Relaxed structures: Mg2LaPd

In Mg2LaPd, a fraction x of the Pd atoms was replaced by Pt. Every composition used one cell of 8 atoms with 2 of these sites, and the atoms and the lattice relaxed.

Mg2LaPd (Cmcm), relaxed in r2SCAN (our DFT code):
{"group": "Cmcm", "cell": {"a": 4.364, "b": 10.472, "c": 8.326}, "sites": [["La", "4c", 0, 0.0596, 0.75], ["Mg", "8f", 0, 0.3453, 0.5547], ["Pd", "4c", 0, 0.2219, 0.25]]}

Mg2LaPd (Cmcm), relaxed in PBEsol (our DFT code):
{"group": "Cmcm", "cell": {"a": 4.303, "b": 10.36, "c": 8.268}, "sites": [["La", "4c", 0, 0.0611, 0.75], ["Mg", "8f", 0, 0.3473, 0.5543], ["Pd", "4c", 0, 0.2227, 0.25]]}

Mg2LaPd (Cmcm), relaxed in SOGGA (VASP):
{"group": "Cmcm", "cell": {"a": 4.293, "b": 10.327, "c": 8.257}, "sites": [["La", "4c", 0, 0.0614, 0.75], ["Mg", "8f", 0, 0.3476, 0.5542], ["Pd", "4c", 0, 0.2227, 0.25]]}

Mg2LaPd (Cmcm), relaxed in HSE06 (our DFT code):
{"group": "Cmcm", "cell": {"a": 4.326, "b": 10.531, "c": 8.368}, "sites": [["La", "4c", 0, 0.0603, 0.75], ["Mg", "8f", 0, 0.3466, 0.5538], ["Pd", "4c", 0, 0.2227, 0.25]]}

Mg4La2PdPt (Amm2), relaxed in PBEsol (our DFT code):
{"group": "Amm2", "cell": {"a": 8.278, "b": 4.283, "c": 10.347}, "sites": [["La", "2a", 0, 0, 0.9398], ["La", "2b", 0.5, 0, 0.0623], ["Mg", "4c", 0.1964, 0, 0.6533], ["Mg", "4c", 0.3055, 0, 0.3464], ["Pd", "2a", 0, 0, 0.2237], ["Pt", "2b", 0.5, 0, 0.7747]]}

Mg4La2PdPt (Amm2), relaxed in SOGGA (VASP):
{"group": "Amm2", "cell": {"a": 8.266, "b": 4.273, "c": 10.31}, "sites": [["La", "2a", 0, 0, 0.9395], ["La", "2b", 0.5, 0, 0.0625], ["Mg", "4c", 0.1966, 0, 0.653], ["Mg", "4c", 0.3055, 0, 0.3467], ["Pd", "2a", 0, 0, 0.2237], ["Pt", "2b", 0.5, 0, 0.7748]]}

Mg4La2PdPt (Amm2), relaxed in HSE06 (our DFT code):
{"group": "Amm2", "cell": {"a": 8.381, "b": 4.297, "c": 10.509}, "sites": [["La", "2a", 0, 0, 0.9405], ["La", "2b", 0.5, 0, 0.0621], ["Mg", "4c", 0.1977, 0, 0.6543], ["Mg", "4c", 0.3055, 0, 0.3454], ["Pd", "2a", 0, 0, 0.2236], ["Pt", "2b", 0.5, 0, 0.7742]]}

Mg2LaPt (Cmcm), relaxed in PBEsol (our DFT code):
{"group": "Cmcm", "cell": {"a": 4.27, "b": 10.334, "c": 8.279}, "sites": [["La", "4c", 0, 0.0613, 0.75], ["Mg", "8f", 0, 0.3457, 0.5548], ["Pt", "4c", 0, 0.226, 0.25]]}

Mg2LaPt (Cmcm), relaxed in SOGGA (VASP):
{"group": "Cmcm", "cell": {"a": 4.259, "b": 10.295, "c": 8.265}, "sites": [["La", "4c", 0, 0.0617, 0.75], ["Mg", "8f", 0, 0.346, 0.5547], ["Pt", "4c", 0, 0.2259, 0.25]]}

Mg2LaPt (Cmcm), relaxed in HSE06 (our DFT code):
{"group": "Cmcm", "cell": {"a": 4.281, "b": 10.486, "c": 8.372}, "sites": [["La", "4c", 0, 0.0612, 0.75], ["Mg", "8f", 0, 0.3445, 0.554], ["Pt", "4c", 0, 0.2262, 0.25]]}
